Computed properties of V3Cr2Al (P4/mmm)

V3Cr2Al was derived from V3W2Al (P4/mmm) by replacing W by Ta, then replacing Ta by Cr.

How was it computed?
Structure relaxed by r2SCAN in our DFT code. Relaxed separately: the hybrid HSE06 (our DFT code), PBEsol (our DFT code) and the machine-learned potential PET-OMat-S.

Computing times, on virtual CPUs of a shared AMD EPYC server
Method | k-points | One run
r2SCAN (our DFT code) | 11×11×4 | 32 s on 1 CPU
r2SCAN (VASP) | 11×11×4 | not given
PBEsol (our DFT code) | 11×11×4 | 21 s on 1 CPU
r2SCAN+rVV10 (our DFT code) | 11×11×4 | 21 s on 1 CPU
HSE06 (our DFT code) | 9×9×3 | 49 s on 2 CPUs
PET-OMat-S | n/a | under 1 s on 1 CPU
One run is the wall time to compute the 6-atom cell from scratch, at fixed geometry with those k-points, plus any analysis of its bands, orbitals and charges, which differs between methods.

The properties listed below are for a state with no moment on Cr. HSE06 tends to make a metal's bands too wide and its moments too large, so a GGA is often nearer to measurement. The density of states is a broadened average over interpolated bands, and can be 20% or more from the value at the Fermi level itself.

What does the calculation predict?
Property | Method and value
Formation energy (eV/atom) | r2SCAN gives −0.063, HSE06 gives 0.142, PBEsol gives −0.119, PET-OMat-S gives −0.119
Volume per atom (Å³) | r2SCAN gives 12.86, HSE06 gives 12.68, PBEsol gives 12.64, PET-OMat-S gives 13.09
Bulk modulus (GPa) | PBEsol gives 197, PET-OMat-S gives 177
Density of states at E_F (states/eV per atom) | r2SCAN gives 0.70, HSE06 gives 0.32, PBEsol gives 0.79
Shear modulus (GPa) | PBEsol gives 67, PET-OMat-S gives 55
Debye temperature from elasticity (K) | PBEsol gives 471, PET-OMat-S gives 430
Highest phonon at Γ (cm⁻¹) | HSE06 gives 373, PBEsol gives 367, PET-OMat-S gives 344

It has no band gap in r2SCAN, and the states at the Fermi level are mainly V d and Cr d. It has none in HSE06 either.

What is known of its stability?
At 0 K, PBEsol finds no imaginary vibration at the zone centre.

Where are the atoms?
The crystal is tetragonal (P4/mmm). Its primitive cell in fractional coordinates:
a, b, c = 2.969, 2.969, 8.753 Å; α, β, γ = 90°, 90°, 90°
Al 0.5 0.5 0.5
V 0 0 0
V 0 0 0.3131
V 0 0 0.6869
Cr 0.5 0.5 0.1687
Cr 0.5 0.5 0.8313